Relaxed structures: HfSi2C3

The amount of Al in HfSi2C3 was varied, by putting it in place of one Si atom (site 4 of 4) in cells of 48 and 12 atoms. In each cell the atoms and the lattice relaxed.

HfSi2C3 (P3m1), relaxed in r2SCAN (our DFT code):
{"group": "P3m1", "cell": {"a": 3.226, "c": 16.148}, "sites": [["C", "1b", "1/3", "2/3", 0.3039], ["C", "1b", "1/3", "2/3", 0.6137], ["C", "1b", "1/3", "2/3", 0.9557], ["C", "1c", "2/3", "1/3", 0.1496], ["C", "1c", "2/3", "1/3", 0.4587], ["C", "1c", "2/3", "1/3", 0.7652], ["Hf", "1b", "1/3", "2/3", 0.8206], ["Hf", "1c", "2/3", "1/3", 0.0118], ["Si", "1b", "1/3", "2/3", 0.1851], ["Si", "1b", "1/3", "2/3", 0.4953], ["Si", "1c", "2/3", "1/3", 0.3402], ["Si", "1c", "2/3", "1/3", 0.6503]]}

HfSi2C3 (P3m1), relaxed in PBEsol (our DFT code):
{"group": "P3m1", "cell": {"a": 3.217, "c": 16.119}, "sites": [["C", "1b", "1/3", "2/3", 0.3039], ["C", "1b", "1/3", "2/3", 0.6136], ["C", "1b", "1/3", "2/3", 0.9559], ["C", "1c", "2/3", "1/3", 0.1497], ["C", "1c", "2/3", "1/3", 0.4586], ["C", "1c", "2/3", "1/3", 0.7652], ["Hf", "1b", "1/3", "2/3", 0.8211], ["Hf", "1c", "2/3", "1/3", 0.0123], ["Si", "1b", "1/3", "2/3", 0.1848], ["Si", "1b", "1/3", "2/3", 0.4949], ["Si", "1c", "2/3", "1/3", 0.3399], ["Si", "1c", "2/3", "1/3", 0.6501]]}

HfSi2C3 (P3m1), relaxed in HSE06 (VASP):
{"group": "P3m1", "cell": {"a": 3.221, "c": 16.091}, "sites": [["C", "1b", "1/3", "2/3", 0.304], ["C", "1b", "1/3", "2/3", 0.6137], ["C", "1b", "1/3", "2/3", 0.9557], ["C", "1c", "2/3", "1/3", 0.1496], ["C", "1c", "2/3", "1/3", 0.4588], ["C", "1c", "2/3", "1/3", 0.7653], ["Hf", "1b", "1/3", "2/3", 0.8204], ["Hf", "1c", "2/3", "1/3", 0.0116], ["Si", "1b", "1/3", "2/3", 0.1852], ["Si", "1b", "1/3", "2/3", 0.4952], ["Si", "1c", "2/3", "1/3", 0.3402], ["Si", "1c", "2/3", "1/3", 0.6502]]}

Al substituting for Si (site 4 of 4) in HfSi2C3 (P3m1), 6.25% Al, spin-polarized, relaxed in r2SCAN (our DFT code):
{"group": "P3m1", "cell": {"a": 6.471, "c": 16.179}, "sites": [["Al", "1a", 0, 0, 0.6507], ["C", "1a", 0, 0, 0.1497], ["C", "1a", 0, 0, 0.4588], ["C", "1a", 0, 0, 0.7732], ["C", "1b", "1/3", "2/3", 0.3036], ["C", "1b", "1/3", "2/3", 0.6127], ["C", "1b", "1/3", "2/3", 0.9552], ["C", "3d", 0, 0.5, 0.1503], ["C", "3d", 0.0009, 0.5004, 0.4575], ["C", "3d", 0.3331, 0.1665, 0.3039], ["C", "3d", 0.3351, 0.1676, 0.9571], ["C", "3d", 0.3473, 0.1737, 0.6117], ["C", "3d", 0.5, 0, 0.7647], ["Hf", "1a", 0, 0, 0.0111], ["Hf", "1b", "1/3", "2/3", 0.8193], ["Hf", "3d", 0.0008, 0.5004, 0.0119], ["Hf", "3d", 0.3356, 0.1678, 0.8216], ["Si", "1a", 0, 0, 0.3403], ["Si", "1b", "1/3", "2/3", 0.1848], ["Si", "1b", "1/3", "2/3", 0.495], ["Si", "3d", 0.0005, 0.5002, 0.3396], ["Si", "3d", 0.3332, 0.1666, 0.1847], ["Si", "3d", 0.3359, 0.168, 0.4958], ["Si", "3d", 0.5014, 0.0028, 0.6499]]}

Al substituting for Si (site 4 of 4) in HfSi2C3 (P3m1), 6.25% Al, spin-polarized, relaxed in PBEsol (our DFT code):
{"group": "P3m1", "cell": {"a": 6.451, "c": 16.151}, "sites": [["Al", "1a", 0, 0, 0.6506], ["C", "1a", 0, 0, 0.1496], ["C", "1a", 0, 0, 0.4587], ["C", "1a", 0, 0, 0.7734], ["C", "1b", "1/3", "2/3", 0.3034], ["C", "1b", "1/3", "2/3", 0.6127], ["C", "1b", "1/3", "2/3", 0.9552], ["C", "3d", 0, 0.5, 0.7648], ["C", "3d", 0, 0.5, 0.1502], ["C", "3d", 0.0009, 0.5005, 0.4573], ["C", "3d", 0.3331, 0.1665, 0.3037], ["C", "3d", 0.3352, 0.1676, 0.9572], ["C", "3d", 0.3475, 0.1737, 0.6117], ["Hf", "1a", 0, 0, 0.0117], ["Hf", "1b", "1/3", "2/3", 0.8202], ["Hf", "3d", 0.0009, 0.5004, 0.0126], ["Hf", "3d", 0.336, 0.168, 0.8224], ["Si", "1a", 0, 0, 0.34], ["Si", "1b", "1/3", "2/3", 0.1844], ["Si", "1b", "1/3", "2/3", 0.4947], ["Si", "3d", 0.0005, 0.5003, 0.3392], ["Si", "3d", 0.3332, 0.1666, 0.1844], ["Si", "3d", 0.3358, 0.1679, 0.4954], ["Si", "3d", 0.5011, 0.0022, 0.6497]]}

Al substituting for Si (site 4 of 4) in HfSi2C3 (P3m1), 25% Al, spin-polarized, relaxed in r2SCAN (our DFT code):
12
Lattice="3.2534 0 0 -1.6267 2.8176 0 0 0 16.3747" pbc="T T T"
Hf 1.627 0.939 0.22
C 1.627 0.939 2.462
Si 0 1.878 3.015
C 0 1.878 4.943
Si 1.627 0.939 5.521
C 1.627 0.939 7.43
Si 0 1.878 8.058
C 0 1.878 9.906
Al 1.627 0.939 10.693
C 1.627 0.939 12.664
Hf 0 1.878 13.522
C 0 1.878 15.72

Al substituting for Si (site 4 of 4) in HfSi2C3 (P3m1), 25% Al, spin-polarized, relaxed in PBEsol (our DFT code):
12
Lattice="3.2428 0 0 -1.6214 2.8084 0 0 0 16.3432" pbc="T T T"
Hf 1.621 0.936 0.23
C 1.621 0.936 2.457
Si 0 1.872 3.003
C 0 1.872 4.93
Si 1.621 0.936 5.502
C 1.621 0.936 7.412
Si 0 1.872 8.034
C 0 1.872 9.885
Al 1.621 0.936 10.672
C 1.621 0.936 12.646
Hf 0 1.872 13.51
C 0 1.872 15.692
